CAl4I6O (R3m)

CAl4I6O was modelled from CB4Cl6O (R3m) by replacing B by Al, then replacing Cl by I.

How was it computed?
The geometry is from rVV10 (our DFT code, 420 eV cutoff) under symmetry constraints. Values from the hybrid HSE06+D3(BJ) (VASP) and the machine-learned potential SevenNet-0+D3(BJ) follow a separate relaxation.

Computing times, on virtual CPUs of a shared AMD EPYC server
Method | k-points | One run
rVV10 (our DFT code) | 4×4×4 | 50 s on 1 CPU
mBEEF (VASP) | 4×4×4 | not given
r2SCAN+D3(BJ) (VASP) | 4×4×4 | not given
HSEsol (VASP) | 2×2×2 | not given
HSE06+D3(BJ) (VASP) | 2×2×2 | not given
SevenNet-0+D3(BJ) | n/a | under 1 s on 1 CPU
One run is the wall time to compute the 12-atom cell from scratch, at fixed geometry with those k-points, plus any analysis of its bands, orbitals and charges, which differs between methods. Semilocal runs correct the energies, forces and stresses of HSEsol (VASP) and HSE06+D3(BJ) (VASP) for a coarse k-mesh, and a single run's time leaves them out.

A machine-learned potential finds that this structure, once disturbed, distorts and gains at least 51 meV per atom. Spin-orbit coupling is left out of the properties listed below, though the crystal holds I. The formation energy's elemental references include diamond-cubic C and the I2 molecule. HSE06+D3(BJ) (VASP): In tests on layered crystals, this functional made a layer's own lattice about 1% too small, and put the layers about 3% too close. The HSE06+D3(BJ) k-mesh is coarse, which can put its gap about 0.05 eV off.

Where are the atoms?
data_CAl4I6O
_symmetry_space_group_name_H-M 'R3m'
_symmetry_Int_Tables_number 160
_cell_length_a 13.4
_cell_length_b 13.4
_cell_length_c 8.183
_cell_angle_alpha 90
_cell_angle_beta 90
_cell_angle_gamma 120
loop_
_atom_site_label
_atom_site_fract_x
_atom_site_fract_y
_atom_site_fract_z
Al1 0.5547 0.1094 0.0968
Al2 0 0 0.7652
C1 0 0 0.5147
O1 0 0 0.3752
I1 0.1514 0.3028 0.194
I2 0.3396 0.1698 0.0415

What does the calculation predict?
Band gap (eV): rVV10 gives 1.56, HSE06+D3(BJ) gives 2.26
Formation energy (eV/atom): rVV10 gives −0.663, HSE06+D3(BJ) gives −0.590, SevenNet-0+D3(BJ) gives −0.512
Volume per atom (Å³): rVV10 gives 35.35, HSE06+D3(BJ) gives 33.01, SevenNet-0+D3(BJ) gives 34.54
Harmonic-mean electron mass (m_e): rVV10 gives 0.772

In rVV10 the gap is indirect; the valence edge is mainly I p and Al p.

What is known of its stability?
At 0 K, rVV10 finds it unstable, with imaginary vibration at the zone centre (down to 92i cm⁻¹).